LiPbSb (P4/nmm)

The starting structure is a calculated one from the Open Quantum Materials Database.

The geometry is from PBEsol (VASP, 520 eV cutoff) under symmetry constraints. Single-point runs followed with the hybrid HSE06 (VASP).

Computing times, on virtual CPUs of a shared Intel Xeon server
Method | k-points | One run
PBEsol (VASP) | 5×5×4 | 34 s on 1 CPU
r2SCAN (VASP) | 5×5×4 | 91 s on 1 CPU
mBEEF (VASP) | 5×5×4 | 99 s on 1 CPU
HSE06 (VASP) | 3×3×2 | 2.9 min on 1 CPU
HSE12 (VASP) | 3×3×2 | 2.5 min on 1 CPU
One run is the wall time to compute the 6-atom cell from scratch, at fixed geometry with those k-points, plus any analysis of its bands, orbitals and charges, which differs between methods.

Spin-orbit coupling is left out of the properties listed below, though the crystal holds Pb and Sb. For the thermal conductivity, force constants were fitted to randomly displaced supercells, with k-meshes of their own, for the phonons' Boltzmann equation with three-phonon, four-phonon and isotope scattering. The crystal is perfect, ordered and at its 0 K volume, and conduction and scattering by electrons are left out. With r2SCAN or PBEsol, half of about 90 measured crystals came within a fifth and nine in ten within a factor of 2, not counting the softest and most anharmonic, for which no value is given. Heat that tunnels between modes is added, by Wigner's formula. Where no program gave Born charges under r2SCAN, PBEsol's were used, which in eleven tests changed a value by up to 4%. Where vibrations are sensitive to thermal motion, as here, PBEsol has typically come out a sixth too low. A learned potential lacks long-range dipole forces, and is typically 10 to 25% from DFT. A review of the runs doubts the band gap from PBEsol (VASP), r2SCAN (VASP), mBEEF (VASP), HSE06 (VASP) and HSE12 (VASP), as the k-points may have missed a band edge, or a crossing of bands.

Method | Band gap (eV) | Formation energy (eV/atom) | Volume per atom (Å³) | Mean lattice thermal conductivity at 300 K (W/(m K))
PBEsol | 0.20 | −0.311 | 24.98 | 0.96
HSE06 | 0.47 | n/a | n/a | n/a

In GPAW, PBEsol gives a mean lattice thermal conductivity at 300 K of 1.04 W/(m K). The machine-learned potential PET-OMAD-S+D3(BJ) disagrees on the mean lattice thermal conductivity at 300 K, giving 1.45 W/(m K). r2SCAN in the program VASP disagrees on the mean lattice thermal conductivity at 300 K, giving 0.70 W/(m K).

At 0 K, PBEsol finds no imaginary vibration at the zone centre.

The crystal is tetragonal (P4/nmm). Its primitive cell in extended XYZ format, in Å:
6
Lattice="4.6594 0 0 0 4.6594 0 0 0 6.903" pbc="T T T"
Li 0 0 0
Li 2.33 2.33 0
Sb 2.33 0 5.245
Sb 0 2.33 1.658
Pb 2.33 0 2.211
Pb 0 2.33 4.692